Relaxed structures: GaP

In GaP, one Ga atom in 27 was replaced by V or Ru. All runs used one cell of 54 atoms, in which the atoms and the lattice relaxed.

V substituting for Ga in GaP (F-43m), 1 in 27, spin-polarized, relaxed in r2SCAN:
{"group": "F-43m", "cell": {"a": 16.366}, "sites": [["Ga", "16e", 0.1666, 0.1666, 0.6666], ["Ga", "16e", 0.1667, 0.1667, 0.3333], ["Ga", "24f", 0, 0, 0.3333], ["Ga", "48h", 0.0001, 0.1669, 0.1669], ["P", "4c", 0.25, 0.25, 0.25], ["P", "16e", 0.0833, 0.0833, 0.5833], ["P", "16e", 0.0836, 0.0836, 0.9164], ["P", "24g", 0.0834, 0.25, 0.75], ["P", "48h", 0.0834, 0.0834, 0.25], ["V", "4a", 0, 0, 0]]}

V substituting for Ga in GaP (F-43m), 1 in 27, spin-polarized, relaxed in PBEsol:
{"group": "F-43m", "cell": {"a": 16.319}, "sites": [["Ga", "16e", 0.1666, 0.1666, 0.6666], ["Ga", "16e", 0.1667, 0.1667, 0.3333], ["Ga", "24f", 0, 0, 0.3333], ["Ga", "48h", 0.0001, 0.1667, 0.1667], ["P", "4c", 0.25, 0.25, 0.25], ["P", "16e", 0.0827, 0.0827, 0.9173], ["P", "16e", 0.0833, 0.0833, 0.5833], ["P", "24g", 0.0834, 0.25, 0.75], ["P", "48h", 0.0834, 0.0834, 0.25], ["V", "4a", 0, 0, 0]]}

V substituting for Ga in GaP (F-43m), 1 in 27, spin-polarized, relaxed in r2SCAN+rVV10:
{"group": "F-43m", "cell": {"a": 16.319}, "sites": [["Ga", "16e", 0.1666, 0.1666, 0.6666], ["Ga", "16e", 0.1667, 0.1667, 0.3333], ["Ga", "24f", 0, 0, 0.3333], ["Ga", "48h", 0.0001, 0.1669, 0.1669], ["P", "4c", 0.25, 0.25, 0.25], ["P", "16e", 0.0833, 0.0833, 0.5833], ["P", "16e", 0.0836, 0.0836, 0.9164], ["P", "24g", 0.0834, 0.25, 0.75], ["P", "48h", 0.0834, 0.0834, 0.25], ["V", "4a", 0, 0, 0]]}

Ru substituting for Ga in GaP (F-43m), 1 in 27, spin-polarized, relaxed in r2SCAN:
{"group": "F-43m", "cell": {"a": 16.336}, "sites": [["Ga", "16e", 0.1667, 0.1667, 0.6667], ["Ga", "16e", 0.1667, 0.1667, 0.3333], ["Ga", "24f", 0, 0, 0.3333], ["Ga", "48h", 0.0002, 0.1662, 0.1662], ["P", "4c", 0.25, 0.25, 0.25], ["P", "16e", 0.0804, 0.0804, 0.9196], ["P", "16e", 0.0833, 0.0833, 0.5833], ["P", "24g", 0.0835, 0.25, 0.75], ["P", "48h", 0.0833, 0.0833, 0.25], ["Ru", "4a", 0, 0, 0]]}

Ru substituting for Ga in GaP (F-43m), 1 in 27, spin-polarized, relaxed in PBEsol:
{"group": "F-43m", "cell": {"a": 16.294}, "sites": [["Ga", "16e", 0.1667, 0.1667, 0.6667], ["Ga", "16e", 0.1667, 0.1667, 0.3333], ["Ga", "24f", 0, 0, 0.3333], ["Ga", "48h", 0.0001, 0.1661, 0.1661], ["P", "4c", 0.25, 0.25, 0.25], ["P", "16e", 0.0799, 0.0799, 0.9201], ["P", "16e", 0.0833, 0.0833, 0.5833], ["P", "24g", 0.0835, 0.25, 0.75], ["P", "48h", 0.0833, 0.0833, 0.2499], ["Ru", "4a", 0, 0, 0]]}

Ru substituting for Ga in GaP (F-43m), 1 in 27, spin-polarized, relaxed in r2SCAN+rVV10:
{"group": "F-43m", "cell": {"a": 16.289}, "sites": [["Ga", "16e", 0.1667, 0.1667, 0.6667], ["Ga", "16e", 0.1667, 0.1667, 0.3333], ["Ga", "24f", 0, 0, 0.3333], ["Ga", "48h", 0.0002, 0.1662, 0.1662], ["P", "4c", 0.25, 0.25, 0.25], ["P", "16e", 0.0804, 0.0804, 0.9196], ["P", "16e", 0.0833, 0.0833, 0.5833], ["P", "24g", 0.0835, 0.25, 0.75], ["P", "48h", 0.0833, 0.0833, 0.25], ["Ru", "4a", 0, 0, 0]]}
